HfS2O6 (P-3m1)

This crystal was modelled from ZrSe2O6 (P-3m1) by replacing Se by S, then replacing Zr by Hf.

The geometry is from r2SCAN+D3(BJ) (VASP, 520 eV cutoff) under symmetry constraints. Single-point runs followed with the hybrid HSE06+D3(BJ) (VASP). Values from rev-vdW-DF2 (VASP) follow a separate relaxation.

Computing times, on virtual CPUs of a shared Intel Xeon server
Method | k-points | One run
r2SCAN+D3(BJ) (VASP) | 6×6×5 | 1.9 min on 1 CPU
rev-vdW-DF2 (VASP) | 6×6×5 | 79 s on 1 CPU
HSE06+D3(BJ) (VASP) | 3×3×3 | 4.8 min on 4 CPUs
DD-RSH-CAM (VASP) | 3×3×3 | 5.2 min on 4 CPUs
HSE06+BSE (VASP) | 7×7×6 | 17 min on 16 CPUs
One run is the wall time to compute the 9-atom cell from scratch, at fixed geometry with those k-points, plus any analysis of its bands, orbitals and charges, which differs between methods. One run of DD-RSH-CAM (VASP) leaves out the run for its permittivity. The time of a method with +BSE in its name includes its semilocal bands and screening, but not the run whose gap it borrows.

A machine-learned potential finds that this structure, once disturbed, distorts and gains at least 6 meV per atom. The formation energy's elemental references include the S8 molecule. Optical values are for the mean permittivity over polarisations, from direct transitions, broadened by 0.1 eV or more, and lack excitons, local fields and phonons. They have a k-mesh of their own (10×10×8), which can leave them a few per cent off. For HSE06+D3(BJ) they come from the transitions of r2SCAN+D3(BJ), all moved by the difference between the direct gaps, which can jump by a few tenths of an eV where that gap changes its k-point or its bands. The onset of absorption is not the band gap. In tests on known crystals, it was typically 23% too low in PBEsol and 8% too low in r2SCAN, but 9% too high with the hybrid HSE06.

The crystal is trigonal (P-3m1). Its primitive cell in POSCAR format:
HfS2O6
1.0
2.6408 -4.5741 0
2.6408 4.5741 0
0 0 5.3414
O S Hf
6 2 1
Direct
0.1821 0.8179 0.2202
0.8179 0.1821 0.7798
0.1821 0.3642 0.2202
0.8179 0.6358 0.7798
0.6358 0.8179 0.2202
0.3642 0.1821 0.7798
0.3333 0.6667 0.3388
0.6667 0.3333 0.6612
0 0 0

Method | Band gap (eV) | Formation energy (eV/atom) | Volume per atom (Å³) | Onset of strong absorption (10 per μm), in eV
r2SCAN+D3(BJ) | 4.57 | −2.157 | 14.34 | 5.45
HSE06+D3(BJ) | 5.60 | n/a | n/a | 6.44
rev-vdW-DF2 | 4.09 | −2.089 | 14.70 | 4.97

In r2SCAN+D3(BJ) the gap is indirect; the valence edge is mainly O p and S p. In Quantum ESPRESSO, rev-vdW-DF2 gives a volume per atom of 15.01 Å³ (while in VASP it gives 14.70 Å³). The hybrid DD-RSH-CAM in the program VASP disagrees on the band gap, giving 7.23 eV. TASK in the program GPAW has no result, as it didn't converge within the allowed steps. Excitons were added by the Bethe-Salpeter equation (HSE06+BSE, in VASP), on r2SCAN bands moved rigidly to the gap of HSE06+D3(BJ). In tests, such excitons' binding energies lay 10 to 90% above those of published calculations. The ions are held still. In a polar crystal their screening weakens the real binding, at times severalfold if it is well under 1 eV. The equation's k-mesh and limited bands can put its refractive index 5% off, or 10% near the absorption edge. HSE06's gap is often 1 to 3 eV too narrow in a wide-gap crystal, and about 1 eV in a thin film, which puts the excitons too low by as much, and an index up to 15% too high. In HSE06+BSE, the lowest direct exciton's binding energy is 1.14 eV, the lowest bright exciton's energy is 4.76 eV, the onset of strong absorption is 4.66 eV and the mean refractive index at 589 nm is 1.91. The binding energy counts from the smallest direct gap, and that exciton is bright.

At 0 K, the machine-learned potential SevenNet-l3i5+D3(BJ) finds it unstable, with imaginary vibration at the zone centre (down to 57i cm⁻¹).